Magnetic moments of Mg3NiBi (P42/mnm)

The starting structure is that of PtPb3Bi (P42/mnm), with Pt replaced by Ni, and Pb replaced by Mg.

Method
VASP relaxed the atoms and the lattice in PBE, with PBE PAW potentials (Mg, Ni_pv, Bi), a 520 eV cutoff, Gaussian smearing of 0.1 eV and 3×3×7 k-points along the computed cell's own vectors. The spins are collinear and spin–orbit coupling is left out, so no moment has an orbital part. An atom's moment is the part within a sphere round it, so the atoms' moments needn't add up to the cell's.

Computing times, on virtual CPUs of a shared server
Method | k-points | Work | Runs | Total CPU time
PBE (VASP) | 3×3×7 | 1 cell of 20 atoms, relaxed | 9 | 1.8 h
A total includes any relaxation, mostly from another method's geometry, and further runs for band edges, spin states, other properties or references, whose cells and meshes can differ.

The PBE formation energy is against the pure elements, each relaxed by the same method, and has no fitted corrections. In a test on known compounds, such values lay typically 0.05 eV per atom from measured enthalpies, and over 0.18 in one case of ten. It doesn't show whether the crystal is stable against other compounds.

Structure
The crystal is tetragonal (P42/mnm). Its 20-atom cell in JSON:
{"lattice_angstrom": [[10.6059, 0.0, 0.0], [0.0, 10.6059, 0.0], [0.0, 0.0, 3.8269]], "species": ["Mg", "Mg", "Mg", "Mg", "Mg", "Mg", "Mg", "Mg", "Mg", "Mg", "Mg", "Mg", "Ni", "Ni", "Ni", "Ni", "Bi", "Bi", "Bi", "Bi"], "fractional": [[0.0056, 0.6697, 0.5], [0.4944, 0.1697, 0.0], [0.5056, 0.8303, 0.0], [0.9019, 0.9019, 0.0], [0.1697, 0.4944, 0.0], [0.4019, 0.5981, 0.5], [0.0981, 0.0981, 0.0], [0.9944, 0.3303, 0.5], [0.6697, 0.0056, 0.5], [0.8303, 0.5056, 0.0], [0.3303, 0.9944, 0.5], [0.5981, 0.4019, 0.5], [0.08, 0.92, 0.5], [0.58, 0.58, 0.0], [0.92, 0.08, 0.5], [0.42, 0.42, 0.0], [0.2907, 0.2907, 0.5], [0.2093, 0.7907, 0.0], [0.7093, 0.7093, 0.5], [0.7907, 0.2093, 0.0]]}

Spin moments in μB, in the same order of atoms:
PBE: 0.00 0.00 0.00 0.00 0.00 0.00 0.00 0.00 0.00 0.00 0.00 0.00 0.00 0.00 0.00 0.00 0.00 0.00 0.00 0.00

Results
Net spin moment of the 20-atom cell: PBE gives 0.00 μB
Formation energy: PBE gives −0.088 eV/atom
Volume: PBE gives 21.52 Å³ per atom

In PBE the state given has no atom with a moment of 0.1 μB or more, and no gap or one of under 0.1 eV. Its spins started with sizes of 1.5 μB on Ni. The crystal was first relaxed from a start with parallel spins, and two other patterns of signs were then tried at that geometry. Both ended with much the same moments as the first. An order that wasn't tried may lie lower. The relaxation kept the symmetry of the atoms and their starting spins. Any distortions of under 0.02 Å were then averaged out.